Au6Ag (P4/mmm)

The starting structure is a calculated one from the Alexandria database (agm003299582).

Structure relaxed by r2SCAN in a DFT program. Relaxed separately: the hybrid HSE06, PBEsol and the machine-learned potential SevenNet-l3i5.

Computing times, on virtual CPUs of a shared AMD EPYC server
Method | k-points | One run
r2SCAN | 9×9×5 | 49 s on 1 CPU
PBEsol | 9×9×5 | 22 s on 1 CPU
r2SCAN+rVV10 | 9×9×5 | 22 s on 1 CPU
HISS+SOC | 7×7×4 | 78 s on 16 CPUs
HSE06 | 7×7×4 | 35 s on 4 CPUs
SevenNet-l3i5 | n/a | under 1 s on 1 CPU
One run is the wall time to compute the 7-atom cell from scratch, at fixed geometry with those k-points, plus any analysis of its bands, orbitals and charges, which differs between methods.

The resistivity is only the part that phonons cause in a perfect, ordered crystal, by the Boltzmann equation with harmonic phonons and no thermal expansion. In tests, half of 74 compounds measured 1.1 to 2 times r2SCAN's value, or 1.2 to 2.1 times PBEsol's, in part from their defects. A quarter measured more, carbides often several times as much, and a few about a third less than was computed. Spin-orbit coupling is left out, and can matter with Au: in tests with Ta, W, Re, Ir and Pt, leaving it out put the resistivity 4 to 36% low. The mean over directions is the inverse of the mean conductivity, and is near a polycrystal's value. HSE06 tends to make a metal's bands too wide and its moments too large, so a GGA is often nearer to measurement. The density of states is a broadened average over interpolated bands, and can be 20% or more from the value at the Fermi level itself.

The crystal is tetragonal, P4/mmm (No. 123), with a = 4.018 Å, c = 8.159 Å. Its sites are Ag 1a (0, 0, 0); Au 1b (0, 0, 1/2), 1c (1/2, 1/2, 0), 4i (0, 1/2, 0.263).

Property | r2SCAN | HSE06 | PBEsol | SevenNet-l3i5
Formation energy (eV/atom) | 0.021 | 0.051 | 0.056 | 0.038
Volume per atom (Å³) | 18.81 | 18.95 | 18.25 | 19.63
Resistivity from phonons at 300 K (mean over directions), in μΩ cm | 5.51 | n/a | 5.16 | n/a
Bulk modulus (GPa) | n/a | 120 | 146 | 113
Density of states at E_F (states/eV per atom) | 0.23 | 0.20 | 0.25 | n/a
Shear modulus (GPa) | n/a | n/a | 35 | 19

It has no band gap in r2SCAN. It has none in HISS+SOC or HSE06 either.

At 0 K, r2SCAN finds no imaginary vibration in a supercell of 126 atoms. In r2SCAN it is unstable against its elements.